Relaxed structures: NaBaP

In NaBaP, every Ba atom was replaced by Ca or Sr. Each began in the structure of NaBaP, and the atoms and the lattice relaxed within its symmetry.

NaBaP (P-62m), relaxed in PBEsol (VASP):
{"group": "P-62m", "cell": {"a": 7.853, "c": 4.632}, "sites": [["Ba", "3g", 0, 0.5871, 0.5], ["Na", "3f", 0, 0.2424, 0], ["P", "1b", 0, 0, 0.5], ["P", "2c", "1/3", "2/3", 0]]}

NaBaP (P-62m), relaxed in LDA (GPAW):
{"group": "P-62m", "cell": {"a": 7.775, "c": 4.595}, "sites": [["Ba", "3g", 0, 0.5875, 0.5], ["Na", "3f", 0, 0.2425, 0], ["P", "1b", 0, 0, 0.5], ["P", "2c", "1/3", "2/3", 0]]}

NaCaP (P-62m), relaxed in PBEsol (VASP):
{"group": "P-62m", "cell": {"a": 7.346, "c": 4.281}, "sites": [["Ca", "3g", 0, 0.5859, 0.5], ["Na", "3f", 0, 0.2441, 0], ["P", "1b", 0, 0, 0.5], ["P", "2c", "1/3", "2/3", 0]]}

NaCaP (P-62m), relaxed in LDA (GPAW):
{"group": "P-62m", "cell": {"a": 7.243, "c": 4.227}, "sites": [["Ca", "3g", 0, 0.5853, 0.5], ["Na", "3f", 0, 0.244, 0], ["P", "1b", 0, 0, 0.5], ["P", "2c", "1/3", "2/3", 0]]}

NaSrP (P-62m), relaxed in LDA (GPAW):
{"group": "P-62m", "cell": {"a": 7.504, "c": 4.401}, "sites": [["Na", "3f", 0, 0.242, 0], ["P", "1b", 0, 0, 0.5], ["P", "2c", "1/3", "2/3", 0], ["Sr", "3g", 0, 0.5848, 0.5]]}

NaSrP (P-62m), held on the lattice of NaBaP, relaxed in PBEsol (VASP):
{"group": "P-62m", "cell": {"a": 7.853, "c": 4.632}, "sites": [["Na", "3f", 0, 0.2426, 0], ["P", "1b", 0, 0, 0.5], ["P", "2c", "1/3", "2/3", 0], ["Sr", "3g", 0, 0.588, 0.5]]}

NaSrP (P-62m), held on the lattice of NaBaP, relaxed in LDA (GPAW):
{"group": "P-62m", "cell": {"a": 7.775, "c": 4.596}, "sites": [["Na", "3f", 0, 0.2427, 0], ["P", "1b", 0, 0, 0.5], ["P", "2c", "1/3", "2/3", 0], ["Sr", "3g", 0, 0.5878, 0.5]]}
